HfTaSi2 (Immm)

This crystal was derived from TiTaSi2 (Pmm2; itself made from TiSi by substitution) by replacing Ti by Hf.

How was it computed?
The geometry is from PBEsol (Quantum ESPRESSO, 50 Ry cutoff) under symmetry constraints.

Computing times, on virtual CPUs of a shared server
Method | k-points | One run
PBEsol (Quantum ESPRESSO) | 12×12×12 | 2 min on 8 CPUs
r2SCAN (VASP) | 12×12×12 | not given
One run is the wall time to compute the 4-atom cell from scratch, at fixed geometry with those k-points, plus any analysis of its bands, orbitals and charges, which differs between methods.

A machine-learned potential finds that this structure, once disturbed, distorts and gains at least 279 meV per atom. The density of states is a broadened average over interpolated bands, and can be 20% or more from the value at the Fermi level itself. The Fermi velocity is from interpolated bands, which at times puts it 10 to 20% too low.

Where are the atoms?
data_HfTaSi2
_symmetry_space_group_name_H-M 'Immm'
_symmetry_Int_Tables_number 71
_cell_length_a 3.682
_cell_length_b 4.683
_cell_length_c 7.521
_cell_angle_alpha 90
_cell_angle_beta 90
_cell_angle_gamma 90
loop_
_atom_site_label
_atom_site_fract_x
_atom_site_fract_y
_atom_site_fract_z
Si1 0 0 0.2532
Hf1 0.5 0 0
Ta1 0 0.5 0

What does the calculation predict?
Property | PBEsol
Formation energy (eV/atom) | −0.422
Volume per atom (Å³) | 16.21
Density of states at E_F (states/eV per atom) | 0.40
Mean Fermi velocity (10⁵ m/s) | 6.5

It has no band gap in PBEsol, and the states at the Fermi level are mainly Ta d and Hf d. The machine-learned potential SevenNet-0 has no result, as it relaxes the parent to another structure.